Crystal record: B2SiGe3P2 (C2)

B2SiGe3P2 was derived from BSi2P (I-42d) by replacing 75% of the Si by Ge in an ordered pattern.

HSE06: hybrid DFT (our DFT code), gave the structure
r2SCAN: meta-GGA DFT (our DFT code), relaxed for itself
r2SCAN+SOC: meta-GGA DFT (our DFT code), at the HSE06 geometry
RPA@r2SCAN: random-phase approximation (VASP), at the HSE06 geometry

Computing times, on virtual CPUs of a shared Intel Xeon server
Method | k-points | One run
HSE06 (our DFT code) | 5×5×5 | 2.3 min on 2 CPUs
r2SCAN (our DFT code) | 7×7×7 | 3.4 min on 1 CPU
MS-PBEl (VASP) | 7×7×7 | not given
r2SCAN+SOC (our DFT code) | 7×7×7 | 7.4 min on 2 CPUs
RPA@r2SCAN (VASP) | n/a | not given
One run is the wall time to compute the 8-atom cell from scratch, at fixed geometry with those k-points, plus any analysis of its bands, orbitals and charges, which differs between methods. Semilocal runs correct the energies, forces and stresses of HSE06 (our DFT code) for a coarse k-mesh, and a single run's time leaves them out. The RPA's time for a cell covers about twenty starts of its program, on the primitive cell and several k-meshes, which count as one run.

The formation energy's elemental references include orthorhombic P. The RPA's numerical error is about 5 meV per atom in a crystal with a clear gap and 15 in one without, or at times three times that, so it doesn't resolve smaller differences.

The crystal is monoclinic, C2 (No. 5), with a = 11.295 Å, b = 5.087 Å, c = 5.083 Å, β = 116.6°. Its sites are B 4c (0.3774, 0.370, 0.120); Ge 2b (0, 0.076, 1/2), 4c (1/4, 0.125, 0.201); Si 2a (0, 0.671, 0); P 4c (0.1231, 0.381, 0.368). Si has 2 B at 2.02 and 2 P at 2.30 Å; Ge has 2 B at 2.08 and 2 P at 2.36 to 2.37 Å.

Band gap (eV): HSE06 gives 1.01, r2SCAN gives 0.63, r2SCAN+SOC gives 0.60
Formation energy (eV/atom): HSE06 gives −0.060, r2SCAN gives −0.066, RPA@r2SCAN gives −0.090
Volume per atom (Å³): HSE06 gives 16.32, r2SCAN gives 16.36
Harmonic-mean electron mass (m_e): r2SCAN gives 0.320
Harmonic-mean hole mass (m_e): r2SCAN gives 0.23

In HSE06 the gap is indirect. PBEsol in our DFT code disagrees on the band gap, giving 0.33 eV.

At 0 K, HSE06 finds no imaginary vibration at the zone centre. In RPA@r2SCAN (VASP), at the HSE06 geometry, this crystal's energy of mixing from BSi2P and BGe2P in the I-42d structure is 0.8 meV/atom.